Relaxed structures: AgSc

Biaxial strain was applied to AgSc in the (001) plane. Positive strain is tensile. The atoms and the rest of the lattice relaxed, so that the only stress is the imposed one.

AgSc (Pm-3m), -1% biaxial strain in the (001) plane, relaxed in PBEsol (VASP):
{"group": "P4/mmm", "cell": {"a": 3.349, "c": 3.437}, "sites": [["Ag", "1a", 0, 0, 0], ["Sc", "1d", 0.5, 0.5, 0.5]]}

AgSc (Pm-3m), -0.5% biaxial strain in the (001) plane, relaxed in PBEsol (VASP):
{"group": "P4/mmm", "cell": {"a": 3.366, "c": 3.41}, "sites": [["Ag", "1a", 0, 0, 0], ["Sc", "1d", 0.5, 0.5, 0.5]]}

AgSc (Pm-3m), +0.5% biaxial strain in the (001) plane, relaxed in PBEsol (VASP):
{"group": "P4/mmm", "cell": {"a": 3.4, "c": 3.357}, "sites": [["Ag", "1a", 0, 0, 0], ["Sc", "1d", 0.5, 0.5, 0.5]]}

AgSc (Pm-3m), +1% biaxial strain in the (001) plane, relaxed in PBEsol (VASP):
{"group": "P4/mmm", "cell": {"a": 3.417, "c": 3.334}, "sites": [["Ag", "1a", 0, 0, 0], ["Sc", "1d", 0.5, 0.5, 0.5]]}

AgSc (Pm-3m), +1% biaxial strain in the (001) plane, relaxed in LDA (GPAW):
{"group": "P4/mmm", "cell": {"a": 3.369, "c": 3.289}, "sites": [["Ag", "1a", 0, 0, 0], ["Sc", "1d", 0.5, 0.5, 0.5]]}

AgSc (Pm-3m), +1% biaxial strain in the (001) plane, relaxed in r2SCAN (VASP):
{"group": "P4/mmm", "cell": {"a": 3.452, "c": 3.376}, "sites": [["Ag", "1a", 0, 0, 0], ["Sc", "1d", 0.5, 0.5, 0.5]]}

AgSc (Pm-3m), +1% biaxial strain in the (001) plane, other dimensions held, relaxed in PBEsol (VASP):
{"group": "P4/mmm", "cell": {"a": 3.417, "c": 3.383}, "sites": [["Ag", "1a", 0, 0, 0], ["Sc", "1d", 0.5, 0.5, 0.5]]}
